Relaxed structures: Sr2CeO4

In Sr2CeO4, one Sr atom in 8 was replaced by Na or Pb. All runs used one cell of 28 atoms, in which the atoms and the lattice relaxed.

Sr2CeO4 (Pbam), relaxed in PBEsol:
{"group": "Pbam", "cell": {"a": 6.065, "b": 10.262, "c": 3.594}, "sites": [["Ce", "2b", 0, 0, 0.5], ["O", "4g", 0.2267, 0.0422, 0], ["O", "4h", 0.1447, 0.8051, 0.5], ["Sr", "4g", 0.0629, 0.3209, 0]]}

Na substituting for Sr in Sr2CeO4 (Pbam), 1 in 8, spin-polarized, relaxed in PBEsol:
28
Lattice="-6.0579 0.0206 -3.5972 6.0579 -0.0206 -3.5972 0.035 -10.1736 0" pbc="T T T"
Ce 0.051 -10.154 -5.396
O 2.176 -7.08 -5.389
Ce 3.021 -5.108 -5.397
O -2.135 -3.097 -5.422
O 0.875 -1.988 -5.38
O -0.871 -8.224 -5.342
O -4.617 -9.836 -3.597
O 1.433 -9.722 -3.597
Sr -2.7 -8.341 -3.597
Sr 3.533 -8.286 -3.597
Sr 0.39 -6.911 -3.597
Na -5.659 -6.834 -3.597
O 4.36 -5.574 -3.597
O -1.664 -5.524 -3.597
O 1.651 -4.643 -3.597
O -4.303 -4.482 -3.597
Sr -0.386 -3.253 -3.597
Sr 5.685 -3.344 -3.597
Sr -3.416 -1.854 -3.597
Sr 2.666 -1.802 -3.597
O -1.331 -0.492 -3.597
O 4.706 -0.426 -3.597
O -0.871 -8.224 -1.853
Ce 0.051 -10.154 -1.799
O 2.176 -7.08 -1.806
Ce 3.021 -5.108 -1.797
O -2.135 -3.097 -1.773
O 0.875 -1.988 -1.815

Pb substituting for Sr in Sr2CeO4 (Pbam), 1 in 8, relaxed in PBEsol:
28
Lattice="-6.0759 0.0075 -3.5945 6.0759 -0.0075 -3.5945 0.0128 -10.2917 0" pbc="T T T"
O -0.886 -8.297 -5.373
O 2.193 -7.16 -5.363
Ce 3.036 -5.138 -5.394
O -2.155 -3.139 -5.398
O 0.877 -2.009 -5.383
Ce 0.008 -0.009 -5.39
O -4.667 -9.913 -3.595
O 1.397 -9.871 -3.595
Sr 3.442 -8.465 -3.595
Sr -2.68 -8.447 -3.595
Pb -5.715 -6.955 -3.595
Sr 0.381 -6.982 -3.595
O -1.669 -5.574 -3.595
O 4.413 -5.56 -3.595
O 1.664 -4.707 -3.595
O -4.374 -4.619 -3.595
Sr -0.381 -3.299 -3.595
Sr 5.696 -3.304 -3.595
Sr -3.42 -1.856 -3.595
Sr 2.659 -1.847 -3.595
O -1.362 -0.45 -3.595
O 4.71 -0.447 -3.595
O -0.886 -8.297 -1.816
O 2.193 -7.16 -1.826
Ce 3.036 -5.138 -1.795
O -2.155 -3.139 -1.791
O 0.877 -2.009 -1.806
Ce 0.008 -0.009 -1.799
